Relaxed structures: Pt3Al

One point defect at a time was put into Pt3Al: Al vacancy; Pt-on-Al antisite. The perfect cell has 32 atoms. Its lattice was held, and the atoms relaxed.

A neutral Al vacancy in Pt3Al (I4/mcm), 32-atom cell, relaxed in r2SCAN (VASP):
{"group": "I-4m2", "cell": {"a": 7.741, "c": 15.776}, "sites": [["Al", "2a", 0, 0, 0], ["Al", "2b", 0, 0, 0.5], ["Al", "2d", 0, 0.5, 0.75], ["Al", "4e", 0, 0, 0.2504], ["Al", "4f", 0, 0.5, 0.0021], ["Pt", "8g", 0.2498, 0.2498, 0.5], ["Pt", "8h", 0.25, 0.25, 0.25], ["Pt", "8i", 0, 0.205, 0.8747], ["Pt", "8i", 0, 0.2091, 0.3738], ["Pt", "8i", 0, 0.2939, 0.6244], ["Pt", "8i", 0, 0.2956, 0.1272]]}

A neutral Al vacancy in Pt3Al (I4/mcm), 32-atom cell, relaxed in PBE (VASP):
{"group": "I-4m2", "cell": {"a": 7.794, "c": 15.885}, "sites": [["Al", "2a", 0, 0, 0], ["Al", "2b", 0, 0, 0.5], ["Al", "2d", 0, 0.5, 0.75], ["Al", "4e", 0, 0, 0.2504], ["Al", "4f", 0, 0.5, 0.002], ["Pt", "8g", 0.2498, 0.2498, 0.5], ["Pt", "8h", 0.2499, 0.2501, 0.25], ["Pt", "8i", 0, 0.2058, 0.8748], ["Pt", "8i", 0, 0.2098, 0.3737], ["Pt", "8i", 0, 0.2931, 0.6245], ["Pt", "8i", 0, 0.2952, 0.1272]]}

A neutral Pt-on-Al antisite in Pt3Al (I4/mcm), 32-atom cell, relaxed in r2SCAN (VASP):
{"group": "I-4m2", "cell": {"a": 7.741, "c": 15.776}, "sites": [["Al", "2a", 0, 0, 0], ["Al", "2b", 0, 0, 0.5], ["Al", "2d", 0, 0.5, 0.75], ["Al", "4e", 0, 0, 0.2496], ["Al", "4f", 0, 0.5, 0.0006], ["Pt", "2c", 0, 0.5, 0.25], ["Pt", "8g", 0.2476, 0.2476, 0.5], ["Pt", "8h", 0.2472, 0.2528, 0.75], ["Pt", "8i", 0, 0.227, 0.3752], ["Pt", "8i", 0, 0.2287, 0.8763], ["Pt", "8i", 0, 0.2668, 0.1219], ["Pt", "8i", 0, 0.2739, 0.6253]]}

A neutral Pt-on-Al antisite in Pt3Al (I4/mcm), 32-atom cell, relaxed in PBE (VASP):
{"group": "I-4m2", "cell": {"a": 7.794, "c": 15.885}, "sites": [["Al", "2a", 0, 0, 0], ["Al", "2b", 0, 0, 0.5], ["Al", "2d", 0, 0.5, 0.75], ["Al", "4e", 0, 0, 0.2495], ["Al", "4f", 0, 0.5, 0.0004], ["Pt", "2c", 0, 0.5, 0.25], ["Pt", "8g", 0.2475, 0.2475, 0.5], ["Pt", "8h", 0.2475, 0.2525, 0.75], ["Pt", "8i", 0, 0.2261, 0.375], ["Pt", "8i", 0, 0.2275, 0.8763], ["Pt", "8i", 0, 0.268, 0.1218], ["Pt", "8i", 0, 0.2749, 0.6253]]}
